Relaxed structures: Cd

Films of Cd with (10-10) faces were cut to different thicknesses. Each has the bulk's composition, and bare surfaces. The in-plane lattice was held at the bulk's, and all atoms relaxed.

The (10-10) surface of Cd (P63/mmc), 7.6 Å film, relaxed in PBEsol (VASP):
6
Lattice="2.9333 0 0 0 5.7213 0 0 0 18.9274" pbc="T T F"
Cd 0 1.43 6.719
Cd 1.467 4.291 6.72
Cd 1.467 1.43 9.464
Cd 0 4.291 9.464
Cd 0 1.43 12.208
Cd 1.467 4.291 12.208

The (10-10) surface of Cd (P63/mmc), 10.2 Å film, relaxed in PBEsol (VASP):
8
Lattice="2.9333 0 0 0 5.7213 0 0 0 21.4677" pbc="T T F"
Cd 0 1.43 6.663
Cd 1.467 4.291 6.662
Cd 1.467 1.43 9.396
Cd 0 4.291 9.397
Cd 0 1.43 12.071
Cd 1.467 4.291 12.071
Cd 1.467 1.43 14.806
Cd 0 4.291 14.805

The (10-10) surface of Cd (P63/mmc), 12.7 Å film, relaxed in PBEsol (VASP):
10
Lattice="2.9333 0 0 0 5.7213 0 0 0 24.008" pbc="T T F"
Cd 0 1.43 6.681
Cd 1.467 4.291 6.68
Cd 1.467 1.43 9.388
Cd 0 4.291 9.389
Cd 0 1.43 12.004
Cd 1.467 4.291 12.004
Cd 1.467 1.43 14.619
Cd 0 4.291 14.62
Cd 0 1.43 17.328
Cd 1.467 4.291 17.327

The (10-10) surface of Cd (P63/mmc), 15.2 Å film, relaxed in PBEsol (VASP):
12
Lattice="2.9333 0 0 0 5.7213 0 0 0 26.5483" pbc="T T F"
Cd 0 1.43 6.741
Cd 1.467 4.291 6.739
Cd 1.467 1.43 9.399
Cd 0 4.291 9.4
Cd 0 1.43 11.984
Cd 1.467 4.291 11.984
Cd 1.467 1.43 14.564
Cd 0 4.291 14.564
Cd 0 1.43 17.148
Cd 1.467 4.291 17.149
Cd 1.467 1.43 19.809
Cd 0 4.291 19.807
